Relaxed structures: SrIr2P2

In SrIr2P2, every Ir atom was replaced by Co or Rh. Each began in the structure of SrIr2P2, and the atoms and the lattice relaxed within its symmetry.

SrIr2P2 (P3221), relaxed in r2SCAN (our DFT code):
{"group": "P3_221", "cell": {"a": 6.73, "c": 7.109}, "sites": [["Ir", "3a", 0, 0.8706, "1/3"], ["Ir", "3b", 0, 0.4902, "5/6"], ["P", "6c", 0.1233, 0.784, 0.0421], ["Sr", "3a", 0, 0.3997, "1/3"]]}

SrIr2P2 (P3221), relaxed in PBEsol (our DFT code):
{"group": "P3_221", "cell": {"a": 6.694, "c": 7.061}, "sites": [["Ir", "3a", 0, 0.8701, "1/3"], ["Ir", "3b", 0, 0.4866, "5/6"], ["P", "6c", 0.1204, 0.7813, 0.0416], ["Sr", "3a", 0, 0.3995, "1/3"]]}

SrIr2P2 (P3221), relaxed in PBEsol+U (VASP):
{"group": "P3_221", "cell": {"a": 6.704, "c": 7.069}, "sites": [["Ir", "3a", 0, 0.8701, "1/3"], ["Ir", "3b", 0, 0.4865, "5/6"], ["P", "6c", 0.1203, 0.7812, 0.0418], ["Sr", "3a", 0, 0.3993, "1/3"]]}

SrIr2P2 (P3221), relaxed in r2SCAN+rVV10 (our DFT code):
{"group": "P3_221", "cell": {"a": 6.706, "c": 7.091}, "sites": [["Ir", "3a", 0, 0.8705, "1/3"], ["Ir", "3b", 0, 0.4886, "5/6"], ["P", "6c", 0.1221, 0.7826, 0.0419], ["Sr", "3a", 0, 0.3999, "1/3"]]}

SrIr2P2 (P3221), relaxed in HSE06 (our DFT code):
{"group": "P3_221", "cell": {"a": 6.698, "c": 7.078}, "sites": [["Ir", "3a", 0, 0.8706, "1/3"], ["Ir", "3b", 0, 0.4862, "5/6"], ["P", "6c", 0.1209, 0.7827, 0.0405], ["Sr", "3a", 0, 0.4011, "1/3"]]}

SrCo2P2 (P3221), relaxed in r2SCAN (our DFT code):
{"group": "P3_221", "cell": {"a": 6.447, "c": 6.708}, "sites": [["Co", "3a", 0, 0.8777, "1/3"], ["Co", "3b", 0, 0.4796, "5/6"], ["P", "6c", 0.1221, 0.7835, 0.041], ["Sr", "3a", 0, 0.4026, "1/3"]]}

SrCo2P2 (P3221), relaxed in PBEsol (our DFT code):
{"group": "P3_221", "cell": {"a": 6.405, "c": 6.625}, "sites": [["Co", "3a", 0, 0.8768, "1/3"], ["Co", "3b", 0, 0.4766, "5/6"], ["P", "6c", 0.1191, 0.7815, 0.0394], ["Sr", "3a", 0, 0.4035, "1/3"]]}

SrCo2P2 (P3221), relaxed in PBEsol+U (VASP):
{"group": "P3_221", "cell": {"a": 6.358, "c": 6.598}, "sites": [["Co", "3a", 0, 0.8766, "1/3"], ["Co", "3b", 0, 0.4786, "5/6"], ["P", "6c", 0.1221, 0.7846, 0.0391], ["Sr", "3a", 0, 0.4053, "1/3"]]}

SrCo2P2 (P3221), relaxed in r2SCAN+rVV10 (our DFT code):
{"group": "P3_221", "cell": {"a": 6.425, "c": 6.686}, "sites": [["Co", "3a", 0, 0.8774, "1/3"], ["Co", "3b", 0, 0.4787, "5/6"], ["P", "6c", 0.1215, 0.7827, 0.0406], ["Sr", "3a", 0, 0.4031, "1/3"]]}

SrCo2P2 (P3221), relaxed in HSE06 (our DFT code):
{"group": "P3_221", "cell": {"a": 6.405, "c": 6.688}, "sites": [["Co", "3a", 0, 0.8765, "1/3"], ["Co", "3b", 0, 0.4787, "5/6"], ["P", "6c", 0.122, 0.7847, 0.0389], ["Sr", "3a", 0, 0.4056, "1/3"]]}

SrRh2P2 (P3221), relaxed in PBEsol+U (VASP):
{"group": "P3_221", "cell": {"a": 6.694, "c": 6.989}, "sites": [["P", "6c", 0.1163, 0.7793, 0.0402], ["Rh", "3a", 0, 0.8717, "1/3"], ["Rh", "3b", 0, 0.4796, "5/6"], ["Sr", "3a", 0, 0.401, "1/3"]]}

SrCo2P2 (P3221), held on the lattice of SrIr2P2, relaxed in r2SCAN (our DFT code):
{"group": "P3_221", "cell": {"a": 6.729, "c": 7.109}, "sites": [["Co", "3a", 0, 0.8831, "1/3"], ["Co", "3b", 0, 0.4851, "5/6"], ["P", "6c", 0.1272, 0.7908, 0.0449], ["Sr", "3a", 0, 0.3981, "1/3"]]}

SrCo2P2 (P3221), held on the lattice of SrIr2P2, relaxed in PBEsol (our DFT code):
{"group": "P3_221", "cell": {"a": 6.694, "c": 7.061}, "sites": [["Co", "3a", 0, 0.8818, "1/3"], ["Co", "3b", 0, 0.4852, "5/6"], ["P", "6c", 0.1262, 0.7908, 0.0446], ["Sr", "3a", 0, 0.3978, "1/3"]]}

SrCo2P2 (P3221), held on the lattice of SrIr2P2, relaxed in PBEsol+U (VASP):
{"group": "P3_221", "cell": {"a": 6.704, "c": 7.07}, "sites": [["Co", "3a", 0, 0.8815, "1/3"], ["Co", "3b", 0, 0.4861, "5/6"], ["P", "6c", 0.1287, 0.7941, 0.0452], ["Sr", "3a", 0, 0.3985, "1/3"]]}

SrCo2P2 (P3221), held on the lattice of SrIr2P2, relaxed in r2SCAN+rVV10 (our DFT code):
{"group": "P3_221", "cell": {"a": 6.706, "c": 7.091}, "sites": [["Co", "3a", 0, 0.8827, "1/3"], ["Co", "3b", 0, 0.4846, "5/6"], ["P", "6c", 0.1267, 0.79, 0.0445], ["Sr", "3a", 0, 0.3987, "1/3"]]}

SrCo2P2 (P3221), held on the lattice of SrIr2P2, relaxed in HSE06 (our DFT code):
{"group": "P3_221", "cell": {"a": 6.699, "c": 7.077}, "sites": [["Co", "3a", 0, 0.8806, "1/3"], ["Co", "3b", 0, 0.4855, "5/6"], ["P", "6c", 0.1263, 0.7923, 0.0438], ["Sr", "3a", 0, 0.4005, "1/3"]]}
